Relaxed structures: InAlSe2Te

A uniaxial stress strained InAlSe2Te along [100]. Positive strain is tensile. Indices refer to the conventional cell of the ordered crystal (Cm). The atoms and the rest of the lattice relaxed, so that the only stress is the imposed one.

InAlSe2Te (Cm), -0.75% uniaxial strain along [100], relaxed in PBE+D3(BJ) (VASP):
{"group": "Cm", "cell": {"a": 6.776, "b": 3.882, "c": 9.642, "beta": 90.37}, "sites": [["Al", "2a", 0.3458, 0, 0.212], ["In", "2a", 0.1737, 0.5, 0.7917], ["Se", "2a", 0.174, 0.5, 0.3319], ["Se", "2a", 0.342, 0, 0.6484], ["Te", "2a", 0.4645, 0.5, 0.0159]]}

InAlSe2Te (Cm), +0.75% uniaxial strain along [100], relaxed in PBE+D3(BJ) (VASP):
{"group": "Cm", "cell": {"a": 6.878, "b": 3.867, "c": 9.612, "beta": 90.18}, "sites": [["Al", "2a", 0.3482, 0, 0.2128], ["In", "2a", 0.1745, 0.5, 0.7914], ["Se", "2a", 0.1731, 0.5, 0.3317], ["Se", "2a", 0.3461, 0, 0.6489], ["Te", "2a", 0.4582, 0.5, 0.0153]]}

InAlSe2Te (Cm), +1.5% uniaxial strain along [100], relaxed in PBE+D3(BJ) (VASP):
{"group": "Cm", "cell": {"a": 6.929, "b": 3.861, "c": 9.594, "beta": 90.07}, "sites": [["Al", "2a", 0.3496, 0, 0.2132], ["In", "2a", 0.1744, 0.5, 0.7912], ["Se", "2a", 0.1728, 0.5, 0.3317], ["Se", "2a", 0.3477, 0, 0.649], ["Te", "2a", 0.4556, 0.5, 0.0148]]}

InAlSe2Te (Cm), +1.5% uniaxial strain along [100], other dimensions held, relaxed in PBE+D3(BJ) (VASP):
{"group": "Cm", "cell": {"a": 6.929, "b": 3.875, "c": 9.625, "beta": 90.3}, "sites": [["Al", "2a", 0.3498, 0, 0.2126], ["In", "2a", 0.1745, 0.5, 0.7915], ["Se", "2a", 0.1737, 0.5, 0.3307], ["Se", "2a", 0.3467, 0, 0.6501], ["Te", "2a", 0.4553, 0.5, 0.0151]]}
